Relaxed structures: Cs2PtAuF6

In Cs2PtAuF6, every F atom was replaced by H or O. Each began in the structure of Cs2PtAuF6, and the atoms and the lattice relaxed within its symmetry.

Cs2PtAuF6 (Fm-3m), unstable to distortion according to a learned potential, relaxed in PW91 (SIESTA):
{"group": "Fm-3m", "cell": {"a": 9.063}, "sites": [["Au", "4b", 0, 0, 0.5], ["Cs", "8c", 0.25, 0.25, 0.25], ["F", "24e", 0, 0, 0.2295], ["Pt", "4a", 0, 0, 0]]}

Cs2PtAuH6 (Fm-3m), unstable to distortion according to a learned potential, relaxed in PW91 (SIESTA):
{"group": "Fm-3m", "cell": {"a": 8.709}, "sites": [["Au", "4b", 0, 0, 0.5], ["Cs", "8c", 0.25, 0.25, 0.25], ["H", "24e", 0, 0, 0.1938], ["Pt", "4a", 0, 0, 0]]}

Cs2PtAuO6 (Fm-3m), unstable to distortion according to a learned potential, relaxed in PW91 (SIESTA):
{"group": "Fm-3m", "cell": {"a": 8.542}, "sites": [["Au", "4b", 0, 0, 0.5], ["Cs", "8c", 0.25, 0.25, 0.25], ["O", "24e", 0, 0, 0.2302], ["Pt", "4a", 0, 0, 0]]}

Cs2PtAuO6 (Fm-3m), held on the lattice of Cs2PtAuF6, relaxed in PBE (VASP):
{"group": "Fm-3m", "cell": {"a": 9.21}, "sites": [["Au", "4b", 0, 0, 0.5], ["Cs", "8c", 0.25, 0.25, 0.25], ["O", "24e", 0, 0, 0.2098], ["Pt", "4a", 0, 0, 0]]}

Cs2PtAuO6 (Fm-3m), held on the lattice of Cs2PtAuF6, relaxed in PW91 (SIESTA):
{"group": "Fm-3m", "cell": {"a": 9.062}, "sites": [["Au", "4b", 0, 0, 0.5], ["Cs", "8c", 0.25, 0.25, 0.25], ["O", "24e", 0, 0, 0.2155], ["Pt", "4a", 0, 0, 0]]}
